Crystal record: Ag2LaInSi (I4mm)

This crystal was derived from Mg2LaInSi (I4mm) by replacing Mg by Ag.

Structure relaxed by r2SCAN in our DFT code. Relaxed separately: PBEsol (our DFT code).

Computing times, on virtual CPUs of a shared AMD EPYC server
Method | k-points | One run
r2SCAN (our DFT code) | 9×9×9 | 55 s on 1 CPU
PBEsol (our DFT code) | 9×9×9 | 35 s on 1 CPU
TASK (VASP) | 9×9×9 | not given
SCAN (VASP) | 9×9×9 | not given
HSE06 (our DFT code) | 7×7×7 | 1.9 min on 4 CPUs
One run is the wall time to compute the 5-atom cell from scratch, at fixed geometry with those k-points, plus any analysis of its bands, orbitals and charges, which differs between methods.

The plasma energy is the unscreened one, from the bands' slopes on the Fermi surface, which was sampled on a fine grid of its own, and not on the k-mesh. It is not the plasmon's energy, which is shifted by transitions between bands. Among metals that have been measured, Drude fits to optical data mostly come within 10% of such values for simple and noble metals. They are up to about 40% lower for transition metals and their compounds, and lower still for strongly correlated ones. The mean over directions is a root mean square. The resistivity is only the part that phonons cause in a perfect, ordered crystal, by the Boltzmann equation with harmonic phonons and no thermal expansion. In tests, half of 74 compounds measured 1.1 to 2 times r2SCAN's value, or 1.2 to 2.1 times PBEsol's, in part from their defects. A quarter measured more, carbides often several times as much, and a few about a third less than was computed. The mean over directions is the inverse of the mean conductivity, and is near a polycrystal's value.

The crystal is tetragonal (I4mm). Its primitive cell in POSCAR format:
Ag2LaInSi
1.0
-4.4169 0 0
0 4.4169 0
2.2085 -2.2085 -5.6705
Ag Si In La
2 1 1 1
Direct
0.7727 0.2727 0.5455
0.2727 0.7727 0.5455
0.3941 0.3941 0.7882
0.6238 0.6238 0.2476
0.9993 0.9993 0.9987

Property | r2SCAN | PBEsol
Formation energy (eV/atom) | −0.418 | −0.413
Volume per atom (Å³) | 22.13 | 21.36
Resistivity from phonons at 300 K (mean over directions), in μΩ cm | 19.6 | 17.8
Drude plasma energy (mean over directions), in eV | 4.65 | 4.70

It has no band gap in r2SCAN. It has none in HSE06 either. Local-orbital optB88-vdW in the program CP2K has no result, as it failed a test of convergence. r2SCAN+D4 in our DFT code has no result, as its dispersion term jumps near this geometry.

At 0 K, r2SCAN finds no imaginary vibration in a supercell of 135 atoms.